Relaxed structures: IrSn2

Films of IrSn2 with (110) faces were cut to different thicknesses. Each has the bulk's composition, and bare surfaces. The in-plane lattice was held at the bulk's, and all atoms relaxed.

The (110) surface of IrSn2 (Fm-3m), 4.5 Å film, relaxed in PBEsol (Quantum ESPRESSO):
6
Lattice="4.4837 0 0 0 6.3409 0 0 0 15.2406" pbc="T T F"
Sn 0 1.614 6.487
Sn 0 4.727 6.487
Ir 2.242 3.17 6.632
Ir 0 0 8.608
Sn 2.242 1.557 8.754
Sn 2.242 4.784 8.754

The (110) surface of IrSn2 (Fm-3m), 6.7 Å film, relaxed in PBEsol (Quantum ESPRESSO):
9
Lattice="4.4837 0 0 0 6.3409 0 0 0 17.4811" pbc="T T F"
Sn 0 1.6 6.46
Sn 0 4.741 6.46
Ir 2.242 3.17 6.639
Ir 0 0 8.741
Sn 2.242 1.557 8.741
Sn 2.242 4.784 8.741
Ir 2.242 3.17 10.842
Sn 0 1.6 11.021
Sn 0 4.741 11.021

The (110) surface of IrSn2 (Fm-3m), 9.0 Å film, relaxed in PBEsol (Quantum ESPRESSO):
12
Lattice="4.4837 0 0 0 6.3409 0 0 0 19.7217" pbc="T T F"
Sn 0 1.6 6.433
Sn 0 4.741 6.433
Ir 2.242 3.17 6.621
Ir 0 0 8.739
Sn 2.242 1.573 8.73
Sn 2.242 4.768 8.73
Sn 0 1.597 10.992
Ir 2.242 3.17 10.982
Sn 0 4.743 10.992
Ir 0 0 13.101
Sn 2.242 1.57 13.289
Sn 2.242 4.77 13.289

The (110) surface of IrSn2 (Fm-3m), 11.2 Å film, relaxed in PBEsol (Quantum ESPRESSO):
15
Lattice="4.4837 0 0 0 6.3409 0 0 0 21.9623" pbc="T T F"
Sn 0 1.602 6.44
Sn 0 4.739 6.44
Ir 2.242 3.17 6.61
Ir 0 0 8.737
Sn 2.242 1.573 8.725
Sn 2.242 4.768 8.725
Sn 0 1.6 10.981
Ir 2.242 3.17 10.981
Sn 0 4.741 10.981
Ir 0 0 13.226
Sn 2.242 1.573 13.237
Sn 2.242 4.768 13.237
Ir 2.242 3.17 15.352
Sn 0 1.602 15.522
Sn 0 4.739 15.522
